Computed properties of RhNiAl2 (Pmma)

The starting structure is a calculated one from the Alexandria database (agm003626523).

How was it computed?
VASP relaxed the cell in r2SCAN, with PBE PAW potentials (Al, Ni, Rh_pv), a 450 eV cutoff, Gaussian smearing of 0.1 eV. That geometry also served for RPA@r2SCAN (VASP). A copy was also relaxed with the machine-learned potential PET-OMat-S.

Computing times, on virtual CPUs of a shared AMD EPYC server
Method | k-points | One run
r2SCAN (VASP) | 9×12×4 | not given
r2SCAN (GPAW) | 9×12×4 | 4.3 min on 8 CPUs
r2SCAN+rVV10 (VASP) | 9×12×4 | not given
r2SCAN-L (VASP) | 9×12×4 | not given
RPA@r2SCAN (VASP) | n/a | not given
PET-OMat-S | n/a | under 1 s on 1 CPU
One run is the wall time to compute the 8-atom cell from scratch, at fixed geometry with those k-points, plus any analysis of its bands, orbitals and charges, which differs between methods. The RPA's time for a cell covers about twenty starts of its program, on the primitive cell and several k-meshes, which count as one run.

The properties listed below are for a state with no moment on Ni. The RPA's numerical error is about 5 meV per atom in a crystal with a clear gap and 15 in one without, or at times three times that, so it doesn't resolve smaller differences. Its formation energies count from magnetic elements whose own energies can be 0.1 to 0.2 eV per atom off. The density of states is a broadened average over interpolated bands, and can be 20% or more from the value at the Fermi level itself.

Where are the atoms?
data_RhNiAl2
_symmetry_space_group_name_H-M 'Pmma'
_symmetry_Int_Tables_number 51
_cell_length_a 4.157
_cell_length_b 2.902
_cell_length_c 8.316
_cell_angle_alpha 90
_cell_angle_beta 90
_cell_angle_gamma 90
loop_
_atom_site_label
_atom_site_fract_x
_atom_site_fract_y
_atom_site_fract_z
Al1 0.25 0.5 0.6311
Al2 0.25 0.5 0.1167
Ni1 0.75 0 0.1261
Rh1 0.25 0 0.3719

What is known of its stability?
At 0 K, PET-OMat-S finds almost no stiffness against one strain.

What does the calculation predict?
Method | Formation energy (eV/atom) | Volume per atom (Å³) | Density of states at E_F (states/eV per atom)
r2SCAN | −0.909 | 12.54 | 0.43
RPA@r2SCAN | −0.832 | n/a | n/a
PET-OMat-S | −0.844 | 12.85 | n/a

It has no band gap in r2SCAN, and the states at the Fermi level are mainly Ni d and Rh d.